Relaxed structures: InGa6Sb7

A uniaxial stress strained InGa6Sb7 along [11-20]. Positive strain is tensile. Indices refer to the conventional cell of the ordered crystal (R3m). On the cubic axes of the simpler crystal in which Ga and In aren't told apart, [11-20] is of the type <110>. The atoms and the rest of the lattice relaxed, so that the only stress is the imposed one.

InGa6Sb7 (R3m), -2% uniaxial strain along [11-20], relaxed in PBE (VASP):
{"group": "Cm", "cell": {"a": 7.738, "b": 4.352, "c": 25.56, "beta": 95.39}, "sites": [["Ga", "2a", 0, 0, 0.9967], ["Ga", "2a", 0.0726, 0.5, 0.7154], ["Ga", "2a", 0.1456, 0, 0.4342], ["Ga", "2a", 0.2135, 0.5, 0.1373], ["Ga", "2a", 0.2864, 0, 0.8561], ["Ga", "2a", 0.3591, 0.5, 0.5748], ["In", "2a", 0.4304, 0, 0.2871], ["Sb", "2a", 0.0333, 0, 0.1026], ["Sb", "2a", 0.1063, 0.5, 0.8212], ["Sb", "2a", 0.179, 0, 0.54], ["Sb", "2a", 0.2458, 0.5, 0.2428], ["Sb", "2a", 0.3199, 0, 0.9619], ["Sb", "2a", 0.3925, 0.5, 0.6806], ["Sb", "2a", 0.4654, 0, 0.3993]]}

InGa6Sb7 (R3m), -2% uniaxial strain along [11-20], relaxed in r2SCAN (VASP):
{"group": "Cm", "cell": {"a": 7.635, "b": 4.295, "c": 25.243, "beta": 95.38}, "sites": [["Ga", "2a", 0.0727, 0.5, 0.7155], ["Ga", "2a", 0.1483, 0, 0.4343], ["Ga", "2a", 0.2115, 0.5, 0.1372], ["Ga", "2a", 0.2874, 0, 0.8561], ["Ga", "2a", 0.3591, 0.5, 0.5751], ["Ga", "2a", 0.499, 0.5, 0.9968], ["In", "2a", 0.4296, 0, 0.287], ["Sb", "2a", 0.0315, 0, 0.1024], ["Sb", "2a", 0.1072, 0.5, 0.8212], ["Sb", "2a", 0.1791, 0, 0.5401], ["Sb", "2a", 0.2452, 0.5, 0.2425], ["Sb", "2a", 0.319, 0, 0.9618], ["Sb", "2a", 0.3927, 0.5, 0.6807], ["Sb", "2a", 0.4678, 0, 0.3993]]}

InGa6Sb7 (R3m), -1% uniaxial strain along [11-20], relaxed in PBE (VASP):
{"group": "Cm", "cell": {"a": 7.716, "b": 4.396, "c": 25.525, "beta": 95.58}, "sites": [["Ga", "2a", 0.0722, 0.5, 0.7153], ["Ga", "2a", 0.1451, 0, 0.4341], ["Ga", "2a", 0.213, 0.5, 0.1373], ["Ga", "2a", 0.2859, 0, 0.856], ["Ga", "2a", 0.3585, 0.5, 0.5747], ["Ga", "2a", 0.4996, 0.5, 0.9967], ["In", "2a", 0.4297, 0, 0.2869], ["Sb", "2a", 0.0339, 0, 0.1027], ["Sb", "2a", 0.1068, 0.5, 0.8213], ["Sb", "2a", 0.1794, 0, 0.54], ["Sb", "2a", 0.2466, 0.5, 0.243], ["Sb", "2a", 0.3204, 0, 0.962], ["Sb", "2a", 0.393, 0.5, 0.6807], ["Sb", "2a", 0.4659, 0, 0.3994]]}

InGa6Sb7 (R3m), -1% uniaxial strain along [11-20], relaxed in r2SCAN (VASP):
{"group": "Cm", "cell": {"a": 7.614, "b": 4.339, "c": 25.208, "beta": 95.57}, "sites": [["Ga", "2a", 0.0722, 0.5, 0.7154], ["Ga", "2a", 0.1484, 0, 0.4341], ["Ga", "2a", 0.2114, 0.5, 0.1372], ["Ga", "2a", 0.286, 0, 0.856], ["Ga", "2a", 0.3583, 0.5, 0.575], ["Ga", "2a", 0.4997, 0.5, 0.9967], ["In", "2a", 0.428, 0, 0.2868], ["Sb", "2a", 0.0324, 0, 0.1026], ["Sb", "2a", 0.1068, 0.5, 0.8213], ["Sb", "2a", 0.1793, 0, 0.5401], ["Sb", "2a", 0.2452, 0.5, 0.2427], ["Sb", "2a", 0.3205, 0, 0.9619], ["Sb", "2a", 0.3931, 0.5, 0.6808], ["Sb", "2a", 0.4688, 0, 0.3993]]}

InGa6Sb7 (R3m), +1% uniaxial strain along [11-20], relaxed in PBE (VASP):
{"group": "Cm", "cell": {"a": 7.668, "b": 4.485, "c": 25.446, "beta": 95.98}, "sites": [["Ga", "2a", 0.0713, 0.5, 0.7151], ["Ga", "2a", 0.1443, 0, 0.4339], ["Ga", "2a", 0.2115, 0.5, 0.1371], ["Ga", "2a", 0.2847, 0, 0.8557], ["Ga", "2a", 0.3576, 0.5, 0.5745], ["Ga", "2a", 0.4983, 0.5, 0.9964], ["In", "2a", 0.4282, 0, 0.2867], ["Sb", "2a", 0.0345, 0, 0.1029], ["Sb", "2a", 0.1076, 0.5, 0.8215], ["Sb", "2a", 0.1805, 0, 0.5403], ["Sb", "2a", 0.2489, 0.5, 0.2433], ["Sb", "2a", 0.3212, 0, 0.9622], ["Sb", "2a", 0.3942, 0.5, 0.681], ["Sb", "2a", 0.4672, 0, 0.3996]]}

InGa6Sb7 (R3m), +1% uniaxial strain along [11-20], relaxed in r2SCAN (VASP):
{"group": "Cm", "cell": {"a": 7.567, "b": 4.426, "c": 25.145, "beta": 95.96}, "sites": [["Ga", "2a", 0.0725, 0.5, 0.7152], ["Ga", "2a", 0.1425, 0, 0.4338], ["Ga", "2a", 0.2117, 0.5, 0.137], ["Ga", "2a", 0.2848, 0, 0.8558], ["Ga", "2a", 0.357, 0.5, 0.5747], ["Ga", "2a", 0.499, 0.5, 0.9966], ["In", "2a", 0.4289, 0, 0.2865], ["Sb", "2a", 0.0346, 0, 0.1029], ["Sb", "2a", 0.1077, 0.5, 0.8215], ["Sb", "2a", 0.1798, 0, 0.5403], ["Sb", "2a", 0.2492, 0.5, 0.243], ["Sb", "2a", 0.3217, 0, 0.9622], ["Sb", "2a", 0.3951, 0.5, 0.681], ["Sb", "2a", 0.4655, 0, 0.3995]]}

InGa6Sb7 (R3m), +2% uniaxial strain along [11-20], relaxed in PBE (VASP):
{"group": "Cm", "cell": {"a": 7.647, "b": 4.529, "c": 25.402, "beta": 96.19}, "sites": [["Ga", "2a", 0.071, 0.5, 0.715], ["Ga", "2a", 0.1438, 0, 0.4339], ["Ga", "2a", 0.2109, 0.5, 0.1369], ["Ga", "2a", 0.2842, 0, 0.8555], ["Ga", "2a", 0.3572, 0.5, 0.5745], ["Ga", "2a", 0.4978, 0.5, 0.9961], ["In", "2a", 0.4274, 0, 0.2866], ["Sb", "2a", 0.0348, 0, 0.1029], ["Sb", "2a", 0.1081, 0.5, 0.8217], ["Sb", "2a", 0.181, 0, 0.5405], ["Sb", "2a", 0.2497, 0.5, 0.2433], ["Sb", "2a", 0.3217, 0, 0.9622], ["Sb", "2a", 0.3948, 0.5, 0.6812], ["Sb", "2a", 0.4677, 0, 0.3998]]}

InGa6Sb7 (R3m), +2% uniaxial strain along [11-20], relaxed in r2SCAN (VASP):
{"group": "Cm", "cell": {"a": 7.544, "b": 4.47, "c": 25.117, "beta": 96.18}, "sites": [["Ga", "2a", 0.0025, 0, 0.0034], ["Ga", "2a", 0.1424, 0, 0.4254], ["Ga", "2a", 0.2186, 0.5, 0.1443], ["Ga", "2a", 0.2881, 0, 0.863], ["Ga", "2a", 0.3569, 0.5, 0.5663], ["Ga", "2a", 0.4281, 0, 0.2848], ["In", "2a", 0.0706, 0.5, 0.7137], ["Sb", "2a", 0.033, 0.5, 0.6005], ["Sb", "2a", 0.1044, 0, 0.3189], ["Sb", "2a", 0.1789, 0.5, 0.0377], ["Sb", "2a", 0.2489, 0, 0.7569], ["Sb", "2a", 0.3187, 0.5, 0.4597], ["Sb", "2a", 0.3945, 0, 0.1784], ["Sb", "2a", 0.4644, 0.5, 0.897]]}

InGa6Sb7 (R3m), +2% uniaxial strain along [11-20], other dimensions held, relaxed in PBE (VASP):
{"group": "Cm", "cell": {"a": 7.691, "b": 4.529, "c": 25.487, "beta": 95.77}, "sites": [["Ga", "2a", 0.0023, 0, 0.0039], ["Ga", "2a", 0.1426, 0, 0.4255], ["Ga", "2a", 0.2156, 0.5, 0.1445], ["Ga", "2a", 0.2894, 0, 0.8631], ["Ga", "2a", 0.3556, 0.5, 0.5661], ["Ga", "2a", 0.429, 0, 0.285], ["In", "2a", 0.0729, 0.5, 0.7134], ["Sb", "2a", 0.0318, 0.5, 0.6003], ["Sb", "2a", 0.1053, 0, 0.3189], ["Sb", "2a", 0.1786, 0.5, 0.0378], ["Sb", "2a", 0.2506, 0, 0.7567], ["Sb", "2a", 0.3189, 0.5, 0.4595], ["Sb", "2a", 0.3919, 0, 0.1783], ["Sb", "2a", 0.4655, 0.5, 0.8971]]}

InGa6Sb7 (R3m), +2% uniaxial strain along [11-20], other dimensions held, relaxed in r2SCAN (VASP):
{"group": "Cm", "cell": {"a": 7.591, "b": 4.47, "c": 25.177, "beta": 95.77}, "sites": [["Ga", "2a", 0.0019, 0, 0.0034], ["Ga", "2a", 0.1431, 0, 0.4253], ["Ga", "2a", 0.2133, 0.5, 0.1443], ["Ga", "2a", 0.2886, 0, 0.863], ["Ga", "2a", 0.3591, 0.5, 0.5663], ["Ga", "2a", 0.4277, 0, 0.2848], ["In", "2a", 0.0728, 0.5, 0.7138], ["Sb", "2a", 0.0353, 0.5, 0.6006], ["Sb", "2a", 0.1044, 0, 0.3189], ["Sb", "2a", 0.1782, 0.5, 0.0377], ["Sb", "2a", 0.2511, 0, 0.7568], ["Sb", "2a", 0.3198, 0.5, 0.4597], ["Sb", "2a", 0.3899, 0, 0.1784], ["Sb", "2a", 0.4649, 0.5, 0.897]]}
